Relaxed structures: TaTiCo2

A uniaxial stress strained TaTiCo2 along [001]. Positive strain is tensile. The atoms and the rest of the lattice relaxed, so that the only stress is the imposed one.

TaTiCo2 (P4/mmm), relaxed in r2SCAN (VASP):
{"group": "P4/mmm", "cell": {"a": 4.363, "c": 2.834}, "sites": [["Co", "2e", 0, 0.5, 0.5], ["Ta", "1c", 0.5, 0.5, 0], ["Ti", "1a", 0, 0, 0]]}

TaTiCo2 (P4/mmm), relaxed in PBEsol (VASP):
{"group": "P4/mmm", "cell": {"a": 4.302, "c": 2.86}, "sites": [["Co", "2e", 0, 0.5, 0.5], ["Ta", "1c", 0.5, 0.5, 0], ["Ti", "1a", 0, 0, 0]]}

TaTiCo2 (P4/mmm), -1.5% uniaxial strain along [001], relaxed in r2SCAN (VASP):
{"group": "P4/mmm", "cell": {"a": 4.388, "c": 2.791}, "sites": [["Co", "2e", 0, 0.5, 0.5], ["Ta", "1c", 0.5, 0.5, 0], ["Ti", "1a", 0, 0, 0]]}

TaTiCo2 (P4/mmm), -1.5% uniaxial strain along [001], relaxed in PBEsol (VASP):
{"group": "P4/mmm", "cell": {"a": 4.332, "c": 2.818}, "sites": [["Co", "2e", 0, 0.5, 0.5], ["Ta", "1c", 0.5, 0.5, 0], ["Ti", "1a", 0, 0, 0]]}

TaTiCo2 (P4/mmm), -3% uniaxial strain along [001], relaxed in r2SCAN (VASP):
{"group": "P4/mmm", "cell": {"a": 4.411, "c": 2.749}, "sites": [["Co", "2e", 0, 0.5, 0.5], ["Ta", "1c", 0.5, 0.5, 0], ["Ti", "1a", 0, 0, 0]]}

TaTiCo2 (P4/mmm), -3% uniaxial strain along [001], relaxed in PBEsol (VASP):
{"group": "P4/mmm", "cell": {"a": 4.36, "c": 2.775}, "sites": [["Co", "2e", 0, 0.5, 0.5], ["Ta", "1c", 0.5, 0.5, 0], ["Ti", "1a", 0, 0, 0]]}

TaTiCo2 (P4/mmm), -4.5% uniaxial strain along [001], relaxed in r2SCAN (VASP):
{"group": "P4/mmm", "cell": {"a": 4.433, "c": 2.706}, "sites": [["Co", "2e", 0, 0.5, 0.5], ["Ta", "1c", 0.5, 0.5, 0], ["Ti", "1a", 0, 0, 0]]}

TaTiCo2 (P4/mmm), -4.5% uniaxial strain along [001], relaxed in PBEsol (VASP):
{"group": "P4/mmm", "cell": {"a": 4.385, "c": 2.732}, "sites": [["Co", "2e", 0, 0.5, 0.5], ["Ta", "1c", 0.5, 0.5, 0], ["Ti", "1a", 0, 0, 0]]}

TaTiCo2 (P4/mmm), -4.5% uniaxial strain along [001], other dimensions held, relaxed in r2SCAN (VASP):
{"group": "P4/mmm", "cell": {"a": 4.361, "c": 2.706}, "sites": [["Co", "2e", 0, 0.5, 0.5], ["Ta", "1c", 0.5, 0.5, 0], ["Ti", "1a", 0, 0, 0]]}

TaTiCo2 (P4/mmm), -4.5% uniaxial strain along [001], other dimensions held, relaxed in PBEsol (VASP):
{"group": "P4/mmm", "cell": {"a": 4.302, "c": 2.732}, "sites": [["Co", "2e", 0, 0.5, 0.5], ["Ta", "1c", 0.5, 0.5, 0], ["Ti", "1a", 0, 0, 0]]}
